Relaxed structures: Ba2La2Co4O11

One point defect at a time was put into Ba2La2Co4O11: O vacancy (site 4 of 6); Co vacancy (6-fold site); Ba vacancy. The perfect cell has 38 atoms. Its lattice was held, and the atoms relaxed.

Ba2La2Co4O11 (Pmmm), spin-polarized, relaxed in PBEsol:
{"group": "Pmmm", "cell": {"a": 3.794, "b": 7.529, "c": 7.895}, "sites": [["Ba", "2q", 0, 0, 0.2509], ["Co", "2o", 0.5, 0.2475, 0], ["Co", "2p", 0.5, 0.248, 0.5], ["La", "2r", 0, 0.5, 0.2355], ["O", "1b", 0.5, 0, 0], ["O", "1d", 0.5, 0, 0.5], ["O", "1f", 0.5, 0.5, 0], ["O", "2m", 0, 0.2621, 0], ["O", "2n", 0, 0.2966, 0.5], ["O", "4v", 0.5, 0.2825, 0.2641]]}

Ba2La2Co4O11 (Pmmm), spin-polarized, relaxed in r2SCAN (doubtful):
{"group": "Pmmm", "cell": {"a": 3.912, "b": 7.62, "c": 7.958}, "sites": [["Ba", "2s", 0.5, 0, 0.2548], ["Co", "2m", 0, 0.2489, 0], ["Co", "2n", 0, 0.2543, 0.5], ["La", "2t", 0.5, 0.5, 0.2351], ["O", "1a", 0, 0, 0], ["O", "1c", 0, 0, 0.5], ["O", "1e", 0, 0.5, 0], ["O", "2o", 0.5, 0.2618, 0], ["O", "2p", 0.5, 0.3034, 0.5], ["O", "4u", 0, 0.287, 0.2705]]}

A neutral O vacancy (site 4 of 6) in Ba2La2Co4O11 (Pmmm), 38-atom cell, spin-polarized, relaxed in PBEsol:
{"group": "Fmm2", "cell": {"a": 7.589, "b": 15.789, "c": 15.058}, "sites": [["Ba", "8c", 0, 0.1251, 0.5016], ["Ba", "8c", 0, 0.1288, 0.9963], ["Co", "8b", 0.25, 0.25, 0.1248], ["Co", "8b", 0.25, 0.25, 0.3758], ["Co", "8d", 0.2484, 0, 0.3772], ["Co", "8d", 0.2493, 0, 0.6256], ["La", "8c", 0, 0.1189, 0.7496], ["La", "8c", 0, 0.1222, 0.2541], ["O", "4a", 0, 0, 0.3793], ["O", "4a", 0, 0, 0.6374], ["O", "4a", 0, 0, 0.8604], ["O", "8b", 0.25, 0.25, 0.4988], ["O", "8c", 0, 0.246, 0.6476], ["O", "8c", 0, 0.2494, 0.3506], ["O", "8d", 0.2166, 0, 0.2465], ["O", "8d", 0.2347, 0, 0.0042], ["O", "16e", 0.2395, 0.1265, 0.1389], ["O", "16e", 0.247, 0.1322, 0.8577]]}

A neutral O vacancy (site 4 of 6) in Ba2La2Co4O11 (Pmmm), 38-atom cell, spin-polarized, relaxed in r2SCAN (doubtful):
{"group": "Fmm2", "cell": {"a": 7.825, "b": 15.916, "c": 15.24}, "sites": [["Ba", "8c", 0, 0.1221, 0.5036], ["Ba", "8c", 0, 0.1276, 0.9945], ["Co", "8b", 0.25, 0.25, 0.1251], ["Co", "8b", 0.25, 0.25, 0.3788], ["Co", "8d", 0.2453, 0, 0.1263], ["Co", "8d", 0.2474, 0, 0.3747], ["La", "8c", 0, 0.1171, 0.7491], ["La", "8c", 0, 0.1229, 0.2557], ["O", "4a", 0, 0, 0.3796], ["O", "4a", 0, 0, 0.643], ["O", "4a", 0, 0, 0.8594], ["O", "8b", 0.25, 0.25, 0.4986], ["O", "8c", 0, 0.2445, 0.6544], ["O", "8c", 0, 0.2479, 0.3531], ["O", "8d", 0.2096, 0, 0.2455], ["O", "8d", 0.2356, 0, 0.0037], ["O", "16e", 0.2338, 0.1235, 0.1362], ["O", "16e", 0.2453, 0.1341, 0.854]]}

A neutral Co vacancy (6-fold site) in Ba2La2Co4O11 (Pmmm), 38-atom cell, spin-polarized, relaxed in PBEsol:
{"group": "Fmm2", "cell": {"a": 7.589, "b": 15.789, "c": 15.058}, "sites": [["Ba", "16e", 0.2426, 0.1213, 0.7531], ["Co", "4a", 0, 0, 0.1265], ["Co", "4a", 0, 0, 0.3737], ["Co", "4a", 0, 0, 0.6225], ["Co", "8c", 0, 0.2476, 0.3733], ["Co", "8c", 0, 0.25, 0.6274], ["La", "16e", 0.2435, 0.1146, 0.9973], ["O", "4a", 0, 0, 0.0072], ["O", "4a", 0, 0, 0.2499], ["O", "4a", 0, 0, 0.5], ["O", "4a", 0, 0, 0.7376], ["O", "8b", 0.25, 0.25, 0.1028], ["O", "8b", 0.25, 0.25, 0.3975], ["O", "8c", 0, 0.1313, 0.3899], ["O", "8c", 0, 0.1315, 0.1114], ["O", "8c", 0, 0.1331, 0.6065], ["O", "8c", 0, 0.1414, 0.8951], ["O", "8c", 0, 0.2494, 0.2504], ["O", "8d", 0.2352, 0, 0.3817], ["O", "8d", 0.2496, 0, 0.1177]]}

A neutral Co vacancy (6-fold site) in Ba2La2Co4O11 (Pmmm), 38-atom cell, spin-polarized, relaxed in r2SCAN (doubtful):
{"group": "Fmm2", "cell": {"a": 7.825, "b": 15.916, "c": 15.24}, "sites": [["Ba", "16e", 0.2435, 0.1253, 0.7511], ["Co", "4a", 0, 0, 0.1247], ["Co", "4a", 0, 0, 0.3749], ["Co", "4a", 0, 0, 0.6233], ["Co", "8c", 0, 0.2482, 0.3769], ["Co", "8c", 0, 0.2491, 0.1221], ["La", "16e", 0.246, 0.1166, 0.0001], ["O", "4a", 0, 0, 0.0088], ["O", "4a", 0, 0, 0.2435], ["O", "4a", 0, 0, 0.504], ["O", "4a", 0, 0, 0.7351], ["O", "8b", 0.25, 0.25, 0.097], ["O", "8b", 0.25, 0.25, 0.3997], ["O", "8c", 0, 0.1337, 0.6062], ["O", "8c", 0, 0.1339, 0.1099], ["O", "8c", 0, 0.1348, 0.393], ["O", "8c", 0, 0.1437, 0.9005], ["O", "8c", 0, 0.2496, 0.2513], ["O", "8d", 0.2243, 0, 0.3801], ["O", "8d", 0.2495, 0, 0.6171]]}

A neutral Ba vacancy in Ba2La2Co4O11 (Pmmm), 38-atom cell, spin-polarized, relaxed in PBEsol:
{"group": "Fmm2", "cell": {"a": 7.589, "b": 15.058, "c": 15.789}, "sites": [["Ba", "4a", 0, 0, 0.1221], ["Ba", "4a", 0, 0, 0.3733], ["Ba", "4a", 0, 0, 0.6278], ["Co", "16e", 0.2462, 0.1204, 0.7532], ["Co", "16e", 0.2473, 0.1209, 0.9944], ["La", "8c", 0, 0.245, 0.8828], ["La", "8c", 0, 0.2498, 0.6177], ["O", "8b", 0.25, 0.25, 0.0011], ["O", "8c", 0, 0.1306, 0.5], ["O", "8c", 0, 0.133, 0.0025], ["O", "8c", 0, 0.1469, 0.2498], ["O", "8c", 0, 0.149, 0.75], ["O", "8d", 0.2477, 0, 0.2469], ["O", "8d", 0.25, 0, 0.9983], ["O", "16e", 0.2427, 0.1442, 0.3681], ["O", "16e", 0.2489, 0.1406, 0.6353]]}

A neutral Ba vacancy in Ba2La2Co4O11 (Pmmm), 38-atom cell, spin-polarized, relaxed in r2SCAN (doubtful):
{"group": "Fmm2", "cell": {"a": 7.825, "b": 15.24, "c": 15.916}, "sites": [["Ba", "4a", 0, 0, 0.1218], ["Ba", "4a", 0, 0, 0.3726], ["Ba", "4a", 0, 0, 0.6315], ["Co", "16e", 0.2457, 0.1246, 0.7519], ["Co", "16e", 0.2482, 0.1224, 0.9968], ["La", "8c", 0, 0.2446, 0.8821], ["La", "8c", 0, 0.2494, 0.1178], ["O", "8b", 0.25, 0.25, 0.4992], ["O", "8c", 0, 0.131, 0.4996], ["O", "8c", 0, 0.1338, 0.0052], ["O", "8c", 0, 0.1518, 0.7499], ["O", "8c", 0, 0.1545, 0.2491], ["O", "8d", 0.2232, 0, 0.2466], ["O", "8d", 0.2463, 0, 0.5006], ["O", "16e", 0.2451, 0.1448, 0.3627], ["O", "16e", 0.2461, 0.1426, 0.6384]]}
